Relaxed structures: TaIr3

In TaIr3, one Ta atom in 8 was replaced by Cd or Bi. All runs used one cell of 32 atoms, in which the atoms and the lattice relaxed.

TaIr3 (Pm-3m), relaxed in HISS:
{"group": "Pm-3m", "cell": {"a": 3.871}, "sites": [["Ir", "3c", 0, 0.5, 0.5], ["Ta", "1a", 0, 0, 0]]}

Cd substituting for Ta in TaIr3 (Pm-3m), 1 in 8, relaxed in r2SCAN:
{"group": "Pm-3m", "cell": {"a": 7.806}, "sites": [["Cd", "1a", 0, 0, 0], ["Ir", "12i", 0, 0.2541, 0.2541], ["Ir", "12j", 0.2508, 0.2508, 0.5], ["Ta", "1b", 0.5, 0.5, 0.5], ["Ta", "3c", 0, 0.5, 0.5], ["Ta", "3d", 0, 0, 0.5]]}

Cd substituting for Ta in TaIr3 (Pm-3m), 1 in 8, relaxed in PBEsol:
{"group": "Pm-3m", "cell": {"a": 7.775}, "sites": [["Cd", "1a", 0, 0, 0], ["Ir", "12i", 0, 0.2538, 0.2538], ["Ir", "12j", 0.2507, 0.2507, 0.5], ["Ta", "1b", 0.5, 0.5, 0.5], ["Ta", "3c", 0, 0.5, 0.5], ["Ta", "3d", 0, 0, 0.5]]}

Cd substituting for Ta in TaIr3 (Pm-3m), 1 in 8, relaxed in r2SCAN+SOC:
{"group": "Pm-3m", "cell": {"a": 7.806}, "sites": [["Cd", "1a", 0, 0, 0], ["Ir", "12i", 0, 0.2541, 0.2541], ["Ir", "12j", 0.2507, 0.2507, 0.5], ["Ta", "1b", 0.5, 0.5, 0.5], ["Ta", "3c", 0, 0.5, 0.5], ["Ta", "3d", 0, 0, 0.5]]}

Cd substituting for Ta in TaIr3 (Pm-3m), 1 in 8, relaxed in HSE06:
{"group": "Pm-3m", "cell": {"a": 7.779}, "sites": [["Cd", "1a", 0, 0, 0], ["Ir", "12i", 0, 0.2541, 0.2541], ["Ir", "12j", 0.2507, 0.2507, 0.5], ["Ta", "1b", 0.5, 0.5, 0.5], ["Ta", "3c", 0, 0.5, 0.5], ["Ta", "3d", 0, 0, 0.5]]}

Cd substituting for Ta in TaIr3 (Pm-3m), 1 in 8, relaxed in HISS:
{"group": "Pm-3m", "cell": {"a": 7.753}, "sites": [["Cd", "1a", 0, 0, 0], ["Ir", "12i", 0, 0.2541, 0.2541], ["Ir", "12j", 0.2508, 0.2508, 0.5], ["Ta", "1b", 0.5, 0.5, 0.5], ["Ta", "3c", 0, 0.5, 0.5], ["Ta", "3d", 0, 0, 0.5]]}

Bi substituting for Ta in TaIr3 (Pm-3m), 1 in 8, relaxed in r2SCAN:
{"group": "Pm-3m", "cell": {"a": 7.83}, "sites": [["Bi", "1a", 0, 0, 0], ["Ir", "12i", 0, 0.2566, 0.2566], ["Ir", "12j", 0.2508, 0.2508, 0.5], ["Ta", "1b", 0.5, 0.5, 0.5], ["Ta", "3c", 0, 0.5, 0.5], ["Ta", "3d", 0, 0, 0.5]]}

Bi substituting for Ta in TaIr3 (Pm-3m), 1 in 8, relaxed in PBEsol:
{"group": "Pm-3m", "cell": {"a": 7.799}, "sites": [["Bi", "1a", 0, 0, 0], ["Ir", "12i", 0, 0.2565, 0.2565], ["Ir", "12j", 0.2508, 0.2508, 0.5], ["Ta", "1b", 0.5, 0.5, 0.5], ["Ta", "3c", 0, 0.5, 0.5], ["Ta", "3d", 0, 0, 0.5]]}

Bi substituting for Ta in TaIr3 (Pm-3m), 1 in 8, relaxed in r2SCAN+SOC:
{"group": "Pm-3m", "cell": {"a": 7.829}, "sites": [["Bi", "1a", 0, 0, 0], ["Ir", "12i", 0, 0.2566, 0.2566], ["Ir", "12j", 0.2508, 0.2508, 0.5], ["Ta", "1b", 0.5, 0.5, 0.5], ["Ta", "3c", 0, 0.5, 0.5], ["Ta", "3d", 0, 0, 0.5]]}

Bi substituting for Ta in TaIr3 (Pm-3m), 1 in 8, relaxed in HSE06:
{"group": "Pm-3m", "cell": {"a": 7.799}, "sites": [["Bi", "1a", 0, 0, 0], ["Ir", "12i", 0, 0.2561, 0.2561], ["Ir", "12j", 0.2506, 0.2506, 0.5], ["Ta", "1b", 0.5, 0.5, 0.5], ["Ta", "3c", 0, 0.5, 0.5], ["Ta", "3d", 0, 0, 0.5]]}

Bi substituting for Ta in TaIr3 (Pm-3m), 1 in 8, relaxed in HISS:
{"group": "Pm-3m", "cell": {"a": 7.772}, "sites": [["Bi", "1a", 0, 0, 0], ["Ir", "12i", 0, 0.256, 0.256], ["Ir", "12j", 0.2505, 0.2505, 0.5], ["Ta", "1b", 0.5, 0.5, 0.5], ["Ta", "3c", 0, 0.5, 0.5], ["Ta", "3d", 0, 0, 0.5]]}
